Relaxed structures: AlB5N5P

In AlB5N5P, every P atom was replaced by As or Sb. Each began in the structure of AlB5N5P, and the atoms and the lattice relaxed within its symmetry.

AlB5N5P (Cm), unstable to distortion according to a learned potential, relaxed in PBE+D3(BJ) (our DFT code):
{"group": "Cm", "cell": {"a": 13.156, "b": 2.511, "c": 10.714, "beta": 126.14}, "sites": [["Al", "2a", 0.4242, 0.5, 0.8629], ["B", "2a", 0.0901, 0.5, 0.8183], ["B", "2a", 0.111, 0, 0.2375], ["B", "2a", 0.175, 0, 0.6951], ["B", "2a", 0.2775, 0.5, 0.2372], ["B", "2a", 0.4442, 0, 0.2379], ["N", "2a", 0.0613, 0, 0.8553], ["N", "2a", 0.1466, 0.5, 0.7337], ["N", "2a", 0.1658, 0.5, 0.2356], ["N", "2a", 0.334, 0, 0.2389], ["N", "2a", 0.4997, 0.5, 0.2372], ["P", "2a", 0.2707, 0, 0.6104]]}

AlB5N5P (Cm), unstable to distortion according to a learned potential, relaxed in r2SCAN+rVV10 (VASP):
{"group": "Cm", "cell": {"a": 13.136, "b": 2.508, "c": 10.7, "beta": 125.46}, "sites": [["Al", "2a", 0.4223, 0.5, 0.8599], ["B", "2a", 0.0877, 0.5, 0.8165], ["B", "2a", 0.1132, 0, 0.2395], ["B", "2a", 0.1716, 0, 0.6919], ["B", "2a", 0.2793, 0.5, 0.2384], ["B", "2a", 0.4465, 0, 0.2402], ["N", "2a", 0.0022, 0, 0.2399], ["N", "2a", 0.0596, 0, 0.8545], ["N", "2a", 0.1427, 0.5, 0.7298], ["N", "2a", 0.1676, 0.5, 0.237], ["N", "2a", 0.3358, 0, 0.2402], ["P", "2a", 0.2714, 0, 0.6122]]}

AlB5N5Sb (Cm), unstable to distortion according to a learned potential, relaxed in r2SCAN+rVV10 (VASP):
{"group": "Cm", "cell": {"a": 13.005, "b": 2.55, "c": 11.348, "beta": 120.44}, "sites": [["Al", "2a", 0.4371, 0.5, 0.894], ["B", "2a", 0.0984, 0.5, 0.8367], ["B", "2a", 0.1045, 0, 0.2255], ["B", "2a", 0.1774, 0, 0.7094], ["B", "2a", 0.2704, 0.5, 0.2234], ["B", "2a", 0.4379, 0, 0.2261], ["N", "2a", 0.0704, 0, 0.8734], ["N", "2a", 0.153, 0.5, 0.749], ["N", "2a", 0.1586, 0.5, 0.2232], ["N", "2a", 0.3261, 0, 0.225], ["N", "2a", 0.4933, 0.5, 0.2264], ["Sb", "2a", 0.2729, 0, 0.5877]]}
